Zr4TeSe (C2/m)

This crystal was built from Zr2S (P63/mmc) by replacing 50% of the S by Se in an ordered pattern, then replacing S by Te.

Structure relaxed by r2SCAN in our DFT code. Relaxed separately: the hybrid HSE06 (our DFT code), PBEsol (our DFT code) and the machine-learned potential SevenNet-0.

Computing times, on virtual CPUs of a shared AMD EPYC server
Method | k-points | One run
r2SCAN (our DFT code) | 10×6×10 | 2 min on 4 CPUs
r2SCAN (VASP) | 10×6×10 | not given
PBEsol (our DFT code) | 10×6×10 | 2.2 min on 2 CPUs
HSE12s (our DFT code) | 10×6×10 | 2 min on 16 CPUs
HSE06 (our DFT code) | 10×6×10 | 2 min on 16 CPUs
SevenNet-0 | n/a | under 1 s on 1 CPU
One run is the wall time to compute the 12-atom cell from scratch, at fixed geometry with those k-points, plus any analysis of its bands, orbitals and charges, which differs between methods.

HSE06 tends to make a metal's bands too wide and its moments too large, so a GGA is often nearer to measurement. The density of states is a broadened average over interpolated bands, and can be 20% or more from the value at the Fermi level itself. The k-mesh alone can make changes of about 3% in the density of states, so its trend here is hardly resolved.

The crystal is monoclinic (C2/m). Its primitive cell in POSCAR format:
Zr4TeSe
1.0
-3.5687 0 0
0 6.1851 0.0074
-1.7843 -3.1075 -12.6693
Se Te Zr
2 2 8
Direct
0.1246 0.8766 0.7507
0.3754 0.6234 0.2493
0.6254 0.3724 0.7492
0.8746 0.1276 0.2508
0.0459 0.2796 0.9081
0.5469 0.7943 0.9062
0.9531 0.7057 0.0938
0.4541 0.2204 0.0919
0.7982 0.8583 0.4036
0.2946 0.3818 0.4108
0.2054 0.1182 0.5892
0.7018 0.6417 0.5964

Method | Formation energy (eV/atom) | Volume per atom (Å³) | Bulk modulus (GPa) | Density of states within 0.4 eV of E_F (states/eV per atom)
r2SCAN | −0.804 | 23.30 | n/a | 0.54
HSE06 | −0.840 | 22.91 | n/a | 0.42
PBEsol | −0.727 | 22.39 | n/a | 0.57
SevenNet-0 | −0.677 | 23.33 | 99 | n/a

It has no band gap in r2SCAN, and the states at the Fermi level are mainly Zr d. It has none in HSE12s or HSE06 either.

At 0 K, SevenNet-0 finds no imaginary vibration in a supercell of 48 atoms.